Relaxed structures: AgGaOS

Hydrostatic pressure was applied to AgGaOS. The atoms and the lattice relaxed at each pressure.

AgGaOS (P3m1), at 2.5 GPa, relaxed in PBEsol (VASP):
{"group": "P3m1", "cell": {"a": 3.303, "c": 6.691}, "sites": [["Ag", "1a", 0, 0, 0.0559], ["Ga", "1b", "1/3", "2/3", 0.4871], ["O", "1a", 0, 0, 0.3994], ["S", "1b", "1/3", "2/3", 0.8183]]}

AgGaOS (P3m1), at 5 GPa, relaxed in PBEsol (VASP):
{"group": "P3m1", "cell": {"a": 3.26, "c": 6.696}, "sites": [["Ag", "1a", 0, 0, 0.0579], ["Ga", "1b", "1/3", "2/3", 0.4878], ["O", "1a", 0, 0, 0.3982], ["S", "1b", "1/3", "2/3", 0.8167]]}

AgGaOS (P3m1), at 7.5 GPa, relaxed in PBEsol (VASP):
{"group": "P3m1", "cell": {"a": 3.22, "c": 6.705}, "sites": [["Ag", "1a", 0, 0, 0.0596], ["Ga", "1b", "1/3", "2/3", 0.4887], ["O", "1a", 0, 0, 0.3969], ["S", "1b", "1/3", "2/3", 0.8154]]}
